Crystal record: Hf2MnOs3 (R-3m)

This crystal was derived from Hf2MnFe3 (R-3m) by replacing Fe by Os.

Method
VASP relaxed the cell in r2SCAN, with PBE PAW potentials (Mn_pv, Hf_pv, Os), a 500 eV cutoff, Gaussian smearing of 0.1 eV. A copy was also relaxed with PBEsol (VASP) and the machine-learned potential PET-OMat-S.

Computing times, on virtual CPUs of a shared Intel Xeon server
Method | k-points | One run
r2SCAN (VASP) | 9×9×9 | not given
r2SCAN (GPAW) | 9×9×9 | 6.1 min on 8 CPUs
PBEsol (VASP) | 9×9×9 | not given
mBEEF (VASP) | 9×9×9 | not given
PET-OMat-S | n/a | under 1 s on 1 CPU
PBEsol+DMFT (w2dynamics) | 10×10×10 | not given
One run is the wall time to compute the 6-atom cell from scratch, at fixed geometry with those k-points, plus any analysis of its bands, orbitals and charges, which differs between methods. DMFT's k-points and times are for primitive cells, which can have fewer atoms, and one run covers its bands and all the iterations of its loop.

r2SCAN tends to overstate a metal's moments. The formation energy's elemental references include antiferromagnetic fcc Mn. The density of states is a broadened average over interpolated bands, and can be 20% or more from the value at the Fermi level itself. Bulk Hf2MnOs3 was computed with parallel spins. At its relaxed geometry under PBEsol, one antiparallel start ends about 60 meV per magnetic atom higher, and no other order was tried. That test may not hold for r2SCAN, which finds much larger moments.

Structure
The crystal is trigonal (R-3m). Its primitive cell in fractional coordinates:
a, b, c = 5.077, 5.077, 5.077 Å; α, β, γ = 62.17°, 62.17°, 62.17°
Mn 0 0 0
Os 0 0 0.5
Os 0.5 0 0
Os 0 0.5 0
Hf 0.3749 0.3749 0.3749
Hf 0.6251 0.6251 0.6251

Stability
At 0 K, PET-OMat-S finds no imaginary vibration in a supercell of 48 atoms.

Properties
Property | r2SCAN | PBEsol | PET-OMat-S
Formation energy (eV/atom) | −0.473 | −0.395 | −0.411
Spin moment per atom (μB) | 0.38 | 0.33 | n/a
Volume per atom (Å³) | 16.18 | 15.75 | 16.33
Bulk modulus (GPa) | n/a | n/a | 222
Density of states at E_F (states/eV per atom) | 0.63 | 0.89 | n/a

It has no band gap in r2SCAN. Dynamical mean-field theory (PBEsol+DMFT in w2dynamics; U = 6 eV and J = 0.76 eV on Mn d) describes the paramagnet at 600 K. Such results depend on U and J. The paramagnet is a metal whose quasiparticles are damped, so its mass enhancement is rough. It has a mass enhancement of 2.3 and unscreened d moments of up to 1.8 μB.